Computed properties of PbMnMgF6 (P312)

PbMnMgF6 was built from BaMnZnF6 (P312) by replacing Ba by Pb, then replacing Zn by Mg.

Structure relaxed by PBEsol in the program VASP. Also run on that structure: the hybrid HSE06 (VASP). Relaxed separately: the machine-learned potential PET-OMat-S.

Computing times, on virtual CPUs of a shared Intel Xeon server
Method | k-points | One run
PBEsol (VASP) | 6×6×5 | not given
rSCAN (VASP) | 6×6×5 | not given
HSE06 (VASP) | 3×3×3 | not given
PET-OMat-S | n/a | under 1 s on 1 CPU
PBEsol+DMFT (w2dynamics) | 8×8×8 | 12 min on 8 CPUs
One run is the wall time to compute the 9-atom cell from scratch, at fixed geometry with those k-points, plus any analysis of its bands, orbitals and charges, which differs between methods. DMFT's k-points and times are for primitive cells, which can have fewer atoms, and one run covers its bands and all the iterations of its loop.

Spin-orbit coupling is left out of the properties listed below, though the crystal holds Pb. The formation energy's elemental references include antiferromagnetic fcc Mn. The spins were started parallel, and another order may lie lower.

The crystal is trigonal (P312). Its primitive cell in extended XYZ format, in Å:
9
Lattice="5.4221 0 0 -2.711 4.6956 0 0 0 5.1536" pbc="T T T"
F -0.928 1.747 1.478
F 1.662 3.019 1.478
F -0.734 4.626 1.478
F 0.734 4.626 3.676
F 0.928 1.747 3.676
F -1.662 3.019 3.676
Mn 2.711 1.565 2.577
Mg 0 3.13 2.577
Pb 0 0 0

At 0 K, PET-OMat-S finds no imaginary vibration in a supercell of 72 atoms.

Method | Band gap (eV) | Formation energy (eV/atom) | Spin moment per atom (μB) | Volume per atom (Å³)
PBEsol | 2.30 | −2.715 | 0.56 | 14.58
HSE06 | 4.81 | n/a | 0.56 | n/a
PET-OMat-S | n/a | n/a | n/a | 15.33

In PBEsol the valence edge is mainly Mn d. Dynamical mean-field theory (PBEsol+DMFT in w2dynamics; U = 6.8 eV and J = 0.76 eV on Mn d; a static U of 12 eV on F p) describes the paramagnet at 600 K. Such results depend on U and J, and a gap is typically 0.6 eV off. The paramagnet is an insulator, whose states are 81% Mn d just below the gap and 4% just above. It has a gap of about 6.0 eV and unscreened d moments of up to 4.9 μB.